Relaxed structures: YScInN3

The amount of Ge in YScInN3 was varied, by putting it in place of one In atom in cells of 36 and 24 atoms. In each cell the atoms and the lattice relaxed.

Ge substituting for In in YScInN3 (C2/m), 16.7% Ge, relaxed in r2SCAN (VASP):
36
Lattice="5.5698 5.0213 0.0393 -5.5698 5.0213 -0.0393 -3.9886 0 8.3336" pbc="T T T"
N 0.122 3.489 0.031
N -5.564 5.021 -0.036
N 0.122 6.554 0.031
Ge 1.293 5.021 0.44
In 1.543 1.695 0.709
In 1.543 8.348 0.709
N -2.278 1.789 1.399
N -2.411 5.021 1.35
N -2.278 8.253 1.399
Sc -0.942 3.38 2.006
Sc 4.602 5.021 2.006
Sc -0.942 6.663 2.006
N 0.489 1.687 2.736
N 0.489 8.355 2.736
N 0.418 5.021 2.847
Y 2.071 3.379 3.39
Y -3.508 5.021 3.413
Y 2.071 6.664 3.39
N -2.023 3.349 4.23
N 3.57 5.021 4.206
N -2.023 6.693 4.23
Y -0.501 1.677 4.889
Y -0.525 5.021 4.925
Y -0.501 8.366 4.889
N -4.455 1.681 5.645
N -4.464 5.021 5.598
N -4.455 8.361 5.645
Sc -3.048 3.31 6.268
Sc -3.048 6.733 6.268
Sc 2.527 5.021 6.366
N -1.567 1.676 6.985
N -1.567 8.367 6.985
N -1.594 5.021 7.069
In -5.576 5.021 7.599
In 0.008 3.375 7.69
In 0.008 6.668 7.69

Ge substituting for In in YScInN3 (C2/m), 16.7% Ge, relaxed in PBE (Quantum ESPRESSO):
36
Lattice="5.5939 5.0415 0.0429 -5.5939 5.0415 -0.0429 -4.0006 0 8.3481" pbc="T T T"
N 0.127 3.501 0.038
N -5.589 5.042 -0.04
N 0.127 6.582 0.038
Ge 1.305 5.042 0.472
In 1.538 1.7 0.709
In 1.538 8.383 0.709
N -2.281 1.778 1.411
N -2.403 5.042 1.364
N -2.281 8.305 1.411
Sc -0.947 3.388 2.002
Sc 4.629 5.042 2.015
Sc -0.947 6.695 2.002
N 0.491 1.693 2.752
N 0.438 5.042 2.832
N 0.491 8.39 2.752
Y 2.083 3.389 3.405
Y -3.52 5.042 3.417
Y 2.083 6.694 3.405
N -2.026 3.365 4.241
N 3.585 5.042 4.227
N -2.026 6.718 4.241
Y -0.503 1.683 4.898
Y -0.525 5.042 4.926
Y -0.503 8.4 4.898
N -4.464 1.691 5.643
N -4.474 5.042 5.603
N -4.464 8.392 5.643
Sc -3.062 3.325 6.274
Sc -3.062 6.758 6.274
Sc 2.54 5.042 6.373
N -1.58 1.682 6.993
N -1.58 8.401 6.993
N -1.597 5.042 7.072
In -5.596 5.042 7.609
In 0.004 3.393 7.699
In 0.004 6.69 7.699

Ge substituting for In in YScInN3 (C2/m), 25% Ge, relaxed in r2SCAN (VASP):
24
Lattice="-5.5874 1.6763 -0.1016 0.0024 6.7133 0.0005 -1.6805 -1.6796 -8.2775" pbc="T T T"
N -7.106 0.134 -8.324
N -7.123 3.218 -8.321
Ge -6.072 1.672 -7.808
In -5.73 5.058 -7.657
N -3.935 3.404 -6.957
N -4.009 -0.054 -6.931
Sc -2.638 1.69 -6.31
Sc -2.605 5.026 -6.291
N -6.69 1.68 -5.812
N -1.158 3.351 -5.555
Y -5.125 3.348 -4.99
Y -5.119 6.714 -4.982
N -3.625 1.674 -4.175
N -3.623 5.033 -4.157
Y -2.112 0.003 -3.465
Y -2.117 3.346 -3.445
N -6.092 3.353 -2.79
N -6.093 6.707 -2.719
Sc -4.673 1.665 -2.113
Sc -4.67 5.04 -2.125
N -3.165 6.71 -1.407
N -3.233 3.36 -1.248
In -1.636 1.689 -0.708
In -1.694 5.018 -0.734

Ge substituting for In in YScInN3 (C2/m), 25% Ge, relaxed in PBE (Quantum ESPRESSO):
24
Lattice="-5.6174 1.6866 -0.1059 -0.0008 6.7438 -0.0002 -1.6942 -1.6856 -8.2998" pbc="T T T"
N -7.145 0.137 -8.348
N -7.157 3.238 -8.343
Ge -6.1 1.683 -7.828
In -5.787 5.089 -7.687
N -3.941 3.41 -6.966
N -4.018 -0.048 -6.942
Sc -2.651 1.698 -6.328
Sc -2.625 5.051 -6.31
N -6.733 1.689 -5.808
N -1.167 3.368 -5.56
Y -5.156 3.366 -5.009
Y -5.152 6.747 -5
N -3.65 1.683 -4.185
N -3.65 5.057 -4.169
Y -2.129 0.005 -3.476
Y -2.135 3.363 -3.459
N -6.121 3.371 -2.809
N -6.125 6.741 -2.736
Sc -4.707 1.676 -2.13
Sc -4.706 5.064 -2.142
N -3.195 6.743 -1.419
N -3.257 3.377 -1.271
In -1.65 1.7 -0.715
In -1.721 5.045 -0.743
